Relaxed structures: Ti2Se3S

Biaxial strain was applied to a sheet of Ti2Se3S in its plane. Positive strain is tensile. Only the atoms relaxed in the strained cells.

A sheet of Ti2Se3S, relaxed in PBE+rVV10L (VASP):
6
Lattice="0 5.9468 0 -3.4392 0 0 0 0 16.1476" pbc="T T F"
Se -1.72 1.003 6.418
S 0 3.962 6.588
Ti -1.72 4.934 7.984
Ti 0 2 8.066
Se -1.72 0.976 9.673
Se 0 3.974 9.713

A sheet of Ti2Se3S, relaxed in r2SCAN (GPAW):
6
Lattice="0 5.9862 0 -3.459 0 0 0 0 16.1476" pbc="T T F"
Se -1.73 0.999 6.433
S 0 3.993 6.608
Ti 0 2.015 8.038
Ti -1.73 4.968 8.022
Se -1.73 0.993 9.643
Se 0 3.993 9.698

A sheet of Ti2Se3S, +1.5% biaxial strain in its plane, relaxed in PBE (Quantum ESPRESSO):
6
Lattice="0 6.0676 0 -3.5084 0 0 0 0 16.1476" pbc="T T F"
Se -1.754 1.032 6.445
S 0 4.04 6.599
Ti -1.754 5.033 7.956
Ti 0 2.044 8.091
Se -1.754 0.986 9.661
Se 0 4.057 9.69

A sheet of Ti2Se3S, +1.5% biaxial strain in its plane, relaxed in PBE+rVV10L (VASP):
6
Lattice="0 6.036 0 -3.4907 0 0 0 0 16.1476" pbc="T T F"
Se -1.745 1.024 6.437
S 0 4.019 6.596
Ti -1.745 5.007 7.966
Ti 0 2.032 8.082
Se -1.745 0.984 9.664
Se 0 4.035 9.697

A sheet of Ti2Se3S, +1.5% biaxial strain in its plane, relaxed in r2SCAN (GPAW):
6
Lattice="0 6.0762 0 -3.5106 0 0 0 0 16.1476" pbc="T T F"
Se -1.755 1.018 6.45
S 0 4.051 6.617
Ti 0 2.046 8.05
Ti -1.755 5.041 8.008
Se -1.755 1.003 9.634
Se 0 4.055 9.685

A sheet of Ti2Se3S, +3% biaxial strain in its plane, relaxed in PBE (Quantum ESPRESSO):
6
Lattice="0 6.1573 0 -3.5602 0 0 0 0 16.1476" pbc="T T F"
Se -1.78 1.057 6.467
S 0 4.1 6.604
Ti -1.78 5.106 7.927
Ti 0 2.075 8.118
Se -1.78 0.99 9.655
Se 0 4.118 9.672

A sheet of Ti2Se3S, +3% biaxial strain in its plane, relaxed in PBE+rVV10L (VASP):
6
Lattice="0 6.1252 0 -3.5423 0 0 0 0 16.1476" pbc="T T F"
Se -1.771 1.049 6.461
S 0 4.076 6.601
Ti -1.771 5.079 7.935
Ti 0 2.064 8.111
Se -1.771 0.988 9.658
Se 0 4.098 9.677

A sheet of Ti2Se3S, +3% biaxial strain in its plane, relaxed in r2SCAN (GPAW):
6
Lattice="0 6.166 0 -3.5625 0 0 0 0 16.1476" pbc="T T F"
Se -1.781 1.037 6.466
S 0 4.111 6.625
Ti -1.781 5.114 7.996
Ti 0 2.079 8.059
Se -1.781 1.014 9.624
Se 0 4.115 9.672

A sheet of Ti2Se3S, +4.5% biaxial strain in its plane, relaxed in PBE (Quantum ESPRESSO):
6
Lattice="0 6.2469 0 -3.6121 0 0 0 0 16.1476" pbc="T T F"
Se -1.806 1.084 6.49
S 0 4.165 6.607
Ti -1.806 5.179 7.895
Ti 0 2.106 8.15
Se -1.806 0.991 9.65
Se 0 4.176 9.651

A sheet of Ti2Se3S, +4.5% biaxial strain in its plane, relaxed in PBE+rVV10L (VASP):
6
Lattice="0 6.2144 0 -3.5939 0 0 0 0 16.1476" pbc="T T F"
Se -1.797 1.074 6.483
S 0 4.137 6.605
Ti -1.797 5.151 7.906
Ti 0 2.096 8.14
Se -1.797 0.991 9.652
Se 0 4.158 9.658

A sheet of Ti2Se3S, +4.5% biaxial strain in its plane, relaxed in r2SCAN (GPAW):
6
Lattice="0 6.2558 0 -3.6143 0 0 0 0 16.1476" pbc="T T F"
Se -1.807 1.057 6.481
S 0 4.173 6.633
Ti -1.807 5.187 7.982
Ti 0 2.11 8.071
Se -1.807 1.024 9.616
Se 0 4.173 9.66
